Crystal record: GeCdSn2SbAs3 (Cm)

GeCdSn2SbAs3 was built from BeCdSn2As4 (I-42m) by replacing 25% of the As by Sb in an ordered pattern, then replacing Be by Ge.

How was it computed?
Structure relaxed by r2SCAN in our DFT code. Relaxed separately: PBEsol (our DFT code) and the machine-learned potential PET-OMat-S.

Computing times, on virtual CPUs of a shared AMD EPYC server
Method | k-points | One run
r2SCAN (our DFT code) | 8×8×8 | 4 min on 2 CPUs
r2SCAN (VASP) | 8×8×8 | not given
PBEsol (our DFT code) | 8×8×8 | 4.2 min on 1 CPU
r2SCAN+rVV10 (our DFT code) | 8×8×8 | 2.5 min on 2 CPUs
MS1 (VASP) | 8×8×8 | not given
HSE06 (our DFT code) | 8×8×8 | 1.8 min on 16 CPUs
HSEsol (our DFT code) | 5×5×5 | 67 s on 6 CPUs
PET-OMat-S | n/a | under 1 s on 1 CPU
One run is the wall time to compute the 8-atom cell from scratch, at fixed geometry with those k-points, plus any analysis of its bands, orbitals and charges, which differs between methods.

A machine-learned potential finds that this structure, once disturbed, distorts and gains at least 6 meV per atom. The density of states is a broadened average over interpolated bands, and can be 20% or more from the value at the Fermi level itself.

Where are the atoms?
The crystal is monoclinic (Cm). Its primitive cell in POSCAR format:
GeCdSn2SbAs3
1.0
3.2969 -3.2962 -6.8621
-2.73 2.7294 -6.1829
2.7287 3.2961 6.5225
Ge Sb As Cd Sn
1 1 3 1 2
Direct
0.0144 0.945 0
0.8685 0.3511 0
0.6202 0.6481 0.5099
0.368 0.9114 0
0.1103 0.1383 0.4901
0.4879 0.5183 0
0.2696 0.7481 0.5086
0.761 0.2395 0.4914

What does the calculation predict?
Property | r2SCAN | PBEsol | PET-OMat-S
Formation energy (eV/atom) | 0.008 | 0.068 | 0.020
Volume per atom (Å³) | 29.46 | 28.88 | 30.86
Bulk modulus (GPa) | n/a | n/a | 35
Density of states at E_F (states/eV per atom) | 0.21 | 0.30 | n/a

It has no band gap in r2SCAN. It has none in HSE06 either.

What is known of its stability?
At 0 K, PET-OMat-S finds no imaginary vibration in a supercell of 64 atoms.